Computed properties of Mg2ScTiRh2Pt2 (P-42m)

Mg2ScTiRh2Pt2 was built from MgScRhPt (F-43m) by rearranging the Mg and Sc atoms into a pattern of space group P-42m, then replacing 50% of the Sc by Ti in an ordered pattern.

The geometry is from r2SCAN (our DFT code, 500 eV cutoff) under symmetry constraints. Values from the hybrid HSE06 (our DFT code), PBEsol (our DFT code) and the machine-learned potential PET-OMAD-S follow a separate relaxation.

Computing times, on virtual CPUs of a shared Intel Xeon server
Method | k-points | One run
r2SCAN (our DFT code) | 5×5×5 | 2.5 min on 1 CPU
r2SCAN (VASP) | 5×5×5 | not given
PBEsol (our DFT code) | 5×5×5 | 93 s on 1 CPU
MS-B86bl (VASP) | 5×5×5 | not given
SCAN (VASP) | 5×5×5 | not given
HSE06 (our DFT code) | 5×5×5 | 84 s on 8 CPUs
PET-OMAD-S | n/a | under 1 s on 1 CPU
One run is the wall time to compute the 16-atom cell from scratch, at fixed geometry with those k-points, plus any analysis of its bands, orbitals and charges, which differs between methods.

HSE06 tends to make a metal's bands too wide and its moments too large, so a GGA is often nearer to measurement. The density of states is a broadened average over interpolated bands, and can be 20% or more from the value at the Fermi level itself.

Property | Method and value
Formation energy (eV/atom) | r2SCAN gives −0.919, HSE06 gives −1.021, PBEsol gives −0.830, PET-OMAD-S gives −0.837
Volume per atom (Å³) | r2SCAN gives 15.51, HSE06 gives 15.42, PBEsol gives 15.28, PET-OMAD-S gives 15.23
Density of states within 0.4 eV of E_F (states/eV per atom) | r2SCAN gives 0.50, HSE06 gives 0.37, PBEsol gives 0.54

It has no band gap in r2SCAN. It has none in HSE06 either.

At 0 K, PET-OMAD-S finds it unstable against strain.

The crystal is tetragonal, P-42m (No. 111), with a = 6.387 Å, c = 6.085 Å. Its sites are Mg 1b (1/2, 1/2, 1/2), 2e (0, 1/2, 0), 1a (0, 0, 0); Ti 1c (0, 0, 1/2), 1d (1/2, 1/2, 0); Sc 2f (0, 1/2, 1/2); Rh 4n (0.244, 0.244, 0.745); Pt 4n (0.252, 0.252, 0.243).